Relaxed structures: SnSb2S2Te2

In SnSb2S2Te2, every Sb atom was replaced by As, In or Bi. Each began in the structure of SnSb2S2Te2, and the atoms and the lattice relaxed within its symmetry.

SnAs2S2Te2 (I-4m2), held on the lattice of SnSb2S2Te2, relaxed in PBE (VASP):
{"group": "I-4m2", "cell": {"a": 6.035, "c": 11.122}, "sites": [["As", "2b", 0, 0, 0.5], ["As", "2d", 0, 0.5, 0.75], ["S", "4e", 0, 0, 0.2641], ["Sn", "2a", 0, 0, 0], ["Te", "4f", 0, 0.5, 0.0103]]}
